Crystal record: Al2B3P4Sb (R3m)

This crystal was derived from Al2B3P4As (R3m; itself made from BP by substitution) by replacing As by Sb.

Method
Our DFT code relaxed the cell in r2SCAN, with our DFT code's soft PAW datasets, plane waves to 500 eV, Gaussian smearing of 0.1 eV. A copy was also relaxed with the hybrid HSE06 (our DFT code) and PBEsol (our DFT code).

Computing times, on virtual CPUs of a shared AMD EPYC server
Method | k-points | One run
r2SCAN (our DFT code) | 8×8×8 | 72 s on 1 CPU
PBEsol (our DFT code) | 8×8×8 | 47 s on 1 CPU
r2SCAN+SOC (our DFT code) | 8×8×8 | 1.7 min on 1 CPU
HSE06 (our DFT code) | 8×8×8 | 45 s on 8 CPUs
r2SCANh (VASP) | 4×4×4 | not given
One run is the wall time to compute the 10-atom cell from scratch, at fixed geometry with those k-points, plus any analysis of its bands, orbitals and charges, which differs between methods. Semilocal runs correct the energies, forces and stresses of r2SCANh (VASP) for a coarse k-mesh, and a single run's time leaves them out.

Spin-orbit coupling is left out of the properties listed below, though the crystal holds Sb. The formation energy's elemental references include orthorhombic P.

Structure
The crystal is trigonal (R3m). Its primitive cell in POSCAR format:
Al2B3P4Sb
1.0
1.787 3.0952 0
-1.787 3.0952 0
0 -2.0635 14.8751
B Al P Sb
3 2 4 1
Direct
0.9945 0.9945 0.9835
0.6037 0.6037 0.8111
0.3973 0.3973 0.1918
0.2047 0.2047 0.614
0.7973 0.7973 0.392
0.951 0.951 0.8529
0.5594 0.5594 0.6782
0.152 0.152 0.4562
0.7441 0.7441 0.2322
0.3461 0.3461 0.0382

Al has 4 P at 2.27 to 2.38 Å.

Properties
Property | r2SCAN | HSE06 | PBEsol
Band gap (eV) | 0.69 | 1.06 | 0.32
Formation energy (eV/atom) | −0.188 | −0.182 | −0.104
Volume per atom (Å³) | 16.46 | 16.31 | 16.24
Harmonic-mean electron mass (m_e) | 0.351 | 0.373 | 0.396
Harmonic-mean hole mass (m_e) | 0.33 | 0.34 | 0.35

In r2SCAN the gap is indirect; the valence edge is mainly B p, P p and Sb p.

Stability
At 0 K, r2SCAN finds no imaginary vibration at the zone centre.